Relaxed structures: TaRu5

In TaRu5, a fraction x of the Ta atoms was replaced by Ti. Every composition used one cell of 12 atoms with 2 of these sites, and the atoms and the lattice relaxed.

TaRu5 (Amm2), relaxed in r2SCAN:
{"group": "Amm2", "cell": {"a": 4.346, "b": 8.241, "c": 4.755}, "sites": [["Ru", "2b", 0.5, 0, 0.6528], ["Ru", "4d", 0, 0.1666, 0.5001], ["Ru", "4e", 0.5, 0.1735, 0.1735], ["Ta", "2a", 0, 0, 0.0001]]}

TaRu5 (Amm2), relaxed in PBEsol:
{"group": "Amm2", "cell": {"a": 4.328, "b": 8.203, "c": 4.734}, "sites": [["Ru", "2b", 0.5, 0, 0.6532], ["Ru", "4d", 0, 0.1666, 0.5001], ["Ru", "4e", 0.5, 0.1733, 0.1733], ["Ta", "2a", 0, 0, 0.0001]]}

TaRu5 (Amm2), relaxed in HSE06:
{"group": "Amm2", "cell": {"a": 4.328, "b": 8.192, "c": 4.726}, "sites": [["Ru", "2b", 0.5, 0, 0.6501], ["Ru", "4d", 0, 0.1666, 0.5001], ["Ru", "4e", 0.5, 0.1749, 0.1748], ["Ta", "2a", 0, 0, 0.0002]]}

TaRu5 (Amm2), relaxed in HSE12s:
{"group": "Amm2", "cell": {"a": 4.314, "b": 8.167, "c": 4.711}, "sites": [["Ru", "2b", 0.5, 0, 0.6504], ["Ru", "4d", 0, 0.1666, 0.5001], ["Ru", "4e", 0.5, 0.1747, 0.1747], ["Ta", "2a", 0, 0, 0.0002]]}

TaTiRu10 (Imm2), relaxed in PBEsol:
{"group": "Imm2", "cell": {"a": 8.158, "b": 8.634, "c": 4.712}, "sites": [["Ru", "4c", 0.1651, 0, 0.4999], ["Ru", "4c", 0.1685, 0.5, 0.5], ["Ru", "4d", 0, 0.2495, 0.3438], ["Ru", "8e", 0.1718, 0.2497, 0.8282], ["Ta", "2b", 0, 0.5, 0.0004], ["Ti", "2a", 0, 0, 0.9995]]}

TaTiRu10 (Imm2), relaxed in HSE06:
{"group": "Imm2", "cell": {"a": 8.146, "b": 8.631, "c": 4.707}, "sites": [["Ru", "4c", 0.1647, 0, 0.4997], ["Ru", "4c", 0.1687, 0.5, 0.5001], ["Ru", "4d", 0, 0.25, 0.3474], ["Ru", "8e", 0.1735, 0.25, 0.8265], ["Ta", "2b", 0, 0.5, 0.0003], ["Ti", "2a", 0, 0, 0.9993]]}

TaTiRu10 (Imm2), relaxed in HSE12s:
{"group": "Imm2", "cell": {"a": 8.12, "b": 8.607, "c": 4.691}, "sites": [["Ru", "4c", 0.1648, 0, 0.4998], ["Ru", "4c", 0.1688, 0.5, 0.4999], ["Ru", "4d", 0, 0.2501, 0.3474], ["Ru", "8e", 0.1736, 0.2499, 0.8266], ["Ta", "2b", 0, 0.5, 0.0004], ["Ti", "2a", 0, 0, 0.9991]]}

TiRu5 (Amm2), relaxed in r2SCAN:
{"group": "Amm2", "cell": {"a": 4.32, "b": 8.159, "c": 4.711}, "sites": [["Ru", "2b", 0.5, 0, 0.6591], ["Ru", "4d", 0, 0.1668, 0.5001], ["Ru", "4e", 0.5, 0.1705, 0.1703], ["Ti", "2a", 0, 0, 0.0001]]}

TiRu5 (Amm2), relaxed in PBEsol:
{"group": "Amm2", "cell": {"a": 4.301, "b": 8.115, "c": 4.686}, "sites": [["Ru", "2b", 0.5, 0, 0.6599], ["Ru", "4d", 0, 0.1667, 0.5001], ["Ru", "4e", 0.5, 0.1701, 0.1699], ["Ti", "2a", 0, 0, 0.0001]]}

TiRu5 (Amm2), relaxed in HSE12s:
{"group": "Amm2", "cell": {"a": 4.282, "b": 8.084, "c": 4.668}, "sites": [["Ru", "2b", 0.5, 0, 0.6562], ["Ru", "4d", 0, 0.1664, 0.4998], ["Ru", "4e", 0.5, 0.1717, 0.1718], ["Ti", "2a", 0, 0, 0.0006]]}
